Relaxed structures: Hg2STe

One point defect at a time was put into Hg2STe: S vacancy; Hg vacancy (next to 1 S and 3 Te); S interstitial. The perfect cell has 32 atoms. Its lattice was held, and the atoms relaxed.

Hg2STe (P63mc), relaxed in r2SCAN (VASP):
{"group": "P6_3mc", "cell": {"a": 4.425, "c": 14.528}, "sites": [["Hg", "2a", 0, 0, 0.4895], ["Hg", "2b", "1/3", "2/3", 0.2627], ["S", "2b", "1/3", "2/3", 0.4385], ["Te", "2a", 0, 0, 0.1844]]}

A neutral S vacancy in Hg2STe (P63mc), 32-atom cell, relaxed in r2SCAN (VASP):
{"group": "P3m1", "cell": {"a": 8.849, "c": 14.528}, "sites": [["Hg", "1a", 0, 0, 0.9052], ["Hg", "1b", "1/3", "2/3", 0.2611], ["Hg", "1c", "2/3", "1/3", 0.4956], ["Hg", "1c", "2/3", "1/3", 0.9773], ["Hg", "3d", 0.0319, 0.516, 0.7238], ["Hg", "3d", 0.1677, 0.3354, 0.4966], ["Hg", "3d", 0.1997, 0.3994, 0.9942], ["Hg", "3d", 0.3455, 0.1728, 0.264], ["S", "1b", "1/3", "2/3", 0.4379], ["S", "3d", 0.0006, 0.5003, 0.9216], ["S", "3d", 0.3346, 0.1673, 0.4365], ["Te", "1c", "2/3", "1/3", 0.1731], ["Te", "1c", "2/3", "1/3", 0.6875], ["Te", "3d", 0.142, 0.284, 0.6888], ["Te", "3d", 0.1642, 0.3285, 0.1823]]}

A neutral S vacancy in Hg2STe (P63mc), 32-atom cell, relaxed in PBEsol (VASP):
{"group": "P3m1", "cell": {"a": 8.764, "c": 14.408}, "sites": [["Hg", "1a", 0, 0, 0.8895], ["Hg", "1b", "1/3", "2/3", 0.2623], ["Hg", "1c", "2/3", "1/3", 0.493], ["Hg", "1c", "2/3", "1/3", 0.9798], ["Hg", "3d", 0.029, 0.5145, 0.7292], ["Hg", "3d", 0.1672, 0.3345, 0.4966], ["Hg", "3d", 0.1968, 0.3935, 0.9916], ["Hg", "3d", 0.3418, 0.1709, 0.2639], ["S", "1b", "1/3", "2/3", 0.4392], ["S", "3d", 0.334, 0.167, 0.4373], ["S", "3d", 0.5007, 0.0014, 0.9215], ["Te", "1c", "2/3", "1/3", 0.1752], ["Te", "1c", "2/3", "1/3", 0.686], ["Te", "3d", 0.1408, 0.2816, 0.6905], ["Te", "3d", 0.1646, 0.3293, 0.1814]]}

A neutral Hg vacancy (next to 1 S and 3 Te) in Hg2STe (P63mc), 32-atom cell, relaxed in r2SCAN (VASP):
{"group": "P3m1", "cell": {"a": 8.849, "c": 14.528}, "sites": [["Hg", "1b", "1/3", "2/3", 0.2662], ["Hg", "1c", "2/3", "1/3", 0.4916], ["Hg", "1c", "2/3", "1/3", 0.9737], ["Hg", "3d", 0.0202, 0.5101, 0.7547], ["Hg", "3d", 0.158, 0.3161, 0.9829], ["Hg", "3d", 0.1687, 0.3374, 0.5016], ["Hg", "3d", 0.3365, 0.1683, 0.2658], ["S", "1a", 0, 0, 0.9258], ["S", "1b", "1/3", "2/3", 0.4425], ["S", "3d", 0.0033, 0.5016, 0.9351], ["S", "3d", 0.3338, 0.1669, 0.4404], ["Te", "1c", "2/3", "1/3", 0.1791], ["Te", "1c", "2/3", "1/3", 0.6873], ["Te", "3d", 0.1462, 0.2924, 0.6929], ["Te", "3d", 0.1667, 0.3333, 0.1835]]}

A neutral Hg vacancy (next to 1 S and 3 Te) in Hg2STe (P63mc), 32-atom cell, relaxed in PBEsol (VASP):
{"group": "P3m1", "cell": {"a": 8.764, "c": 14.408}, "sites": [["Hg", "1b", "1/3", "2/3", 0.2688], ["Hg", "1c", "2/3", "1/3", 0.4908], ["Hg", "1c", "2/3", "1/3", 0.9763], ["Hg", "3d", 0.0195, 0.5098, 0.7544], ["Hg", "3d", 0.1587, 0.3174, 0.9823], ["Hg", "3d", 0.1676, 0.3352, 0.5018], ["Hg", "3d", 0.3345, 0.1672, 0.265], ["S", "1a", 0, 0, 0.9243], ["S", "1b", "1/3", "2/3", 0.4448], ["S", "3d", 0.0032, 0.5016, 0.9349], ["S", "3d", 0.3335, 0.1667, 0.4401], ["Te", "1c", "2/3", "1/3", 0.1794], ["Te", "1c", "2/3", "1/3", 0.6865], ["Te", "3d", 0.1435, 0.287, 0.694], ["Te", "3d", 0.1674, 0.3349, 0.1828]]}

A neutral S interstitial in Hg2STe (P63mc), 32-atom cell, relaxed in r2SCAN (VASP):
{"group": "P3m1", "cell": {"a": 8.849, "c": 14.528}, "sites": [["Hg", "1a", 0, 0, 0.7858], ["Hg", "1b", "1/3", "2/3", 0.291], ["Hg", "1c", "2/3", "1/3", 0.5049], ["Hg", "1c", "2/3", "1/3", 0.9575], ["Hg", "3d", 0.0138, 0.5069, 0.7589], ["Hg", "3d", 0.1632, 0.3264, 0.4937], ["Hg", "3d", 0.17, 0.3399, 0.9913], ["Hg", "3d", 0.3708, 0.1854, 0.2729], ["S", "1a", 0, 0, 0.2013], ["S", "1a", 0, 0, 0.957], ["S", "1b", "1/3", "2/3", 0.4632], ["S", "3d", 0.0031, 0.5016, 0.9374], ["S", "3d", 0.3365, 0.1682, 0.4441], ["Te", "1c", "2/3", "1/3", 0.1661], ["Te", "1c", "2/3", "1/3", 0.6955], ["Te", "3d", 0.1593, 0.3186, 0.689], ["Te", "3d", 0.1734, 0.3469, 0.189]]}

A neutral S interstitial in Hg2STe (P63mc), 32-atom cell, relaxed in PBEsol (VASP):
{"group": "P3m1", "cell": {"a": 8.764, "c": 14.408}, "sites": [["Hg", "1a", 0, 0, 0.7863], ["Hg", "1b", "1/3", "2/3", 0.2941], ["Hg", "1c", "2/3", "1/3", 0.5018], ["Hg", "1c", "2/3", "1/3", 0.9641], ["Hg", "3d", 0.0112, 0.5056, 0.7593], ["Hg", "3d", 0.1622, 0.3244, 0.4943], ["Hg", "3d", 0.1702, 0.3405, 0.9899], ["Hg", "3d", 0.3628, 0.1814, 0.271], ["S", "1a", 0, 0, 0.2004], ["S", "1a", 0, 0, 0.9585], ["S", "1b", "1/3", "2/3", 0.4656], ["S", "3d", 0.0026, 0.5013, 0.9375], ["S", "3d", 0.3362, 0.1681, 0.4436], ["Te", "1c", "2/3", "1/3", 0.1684], ["Te", "1c", "2/3", "1/3", 0.6934], ["Te", "3d", 0.1592, 0.3185, 0.6894], ["Te", "3d", 0.1756, 0.3512, 0.1878]]}
